Trigonal CsKGe2I6 from first principles

This crystal was built from CsGeI3 (R3m) by replacing 50% of the Cs by K in an ordered pattern.

Method
The geometry is from r2SCAN (our DFT code, 500 eV cutoff) under symmetry constraints. Single-point runs followed with the hybrid HSE06@PBE (GPAW). Values from PBEsol (our DFT code) follow a separate relaxation.

Computing times, on virtual CPUs of a shared Intel Xeon (Granite Rapids) server
Method | k-points | One run
r2SCAN (our DFT code) | 4×4×4 | not given
r2SCAN (GPAW) | 4×4×4 | 4.9 min on 8 CPUs
PBEsol (our DFT code) | 4×4×4 | not given
rSCAN (GPAW) | 4×4×4 | 8.8 min on 4 CPUs
HSE06@PBE (GPAW) | 2×2×2 | 1.8 min on 2 CPUs
One run is the wall time to compute the 10-atom cell from scratch, at fixed geometry with those k-points, plus any analysis of its bands, orbitals and charges, which differs between methods.

A machine-learned potential finds that this structure, once disturbed, distorts and gains at least 8 meV per atom. Spin-orbit coupling is left out of the properties listed below, though the crystal holds I. The formation energy's elemental references include the I2 molecule.

Properties
Property | Method and value
Band gap (eV) | r2SCAN gives 1.19, HSE06@PBE gives 1.46, PBEsol gives 0.57
Formation energy (eV/atom) | r2SCAN gives −1.025, PBEsol gives −0.983
Volume per atom (Å³) | r2SCAN gives 44.50, PBEsol gives 40.42
Harmonic-mean electron mass (m_e) | r2SCAN gives 0.315, PBEsol gives 0.197
Harmonic-mean hole mass (m_e) | r2SCAN gives 0.19, PBEsol gives 0.10

In r2SCAN the gap is direct in this ordered cell; the valence edge is mainly I p and Ge s; the conduction edge is mainly Ge p.

Stability
At 0 K, PBEsol finds a vibration that is very soft or unstable.

Structure
data_CsKGe2I6
_symmetry_space_group_name_H-M 'R3m'
_symmetry_Int_Tables_number 160
_cell_length_a 8.366
_cell_length_b 8.366
_cell_length_c 22.021
_cell_angle_alpha 90
_cell_angle_beta 90
_cell_angle_gamma 120
loop_
_atom_site_label
_atom_site_fract_x
_atom_site_fract_y
_atom_site_fract_z
Ge1 0 0 0.27
Ge2 0 0 0.7675
I1 0.3365 0.1683 0.1629
I2 0.1644 0.3289 0.3314
K1 0 0 0.0345
Cs1 0 0 0.5071

Ge has 6 I at 2.74 to 3.39 Å.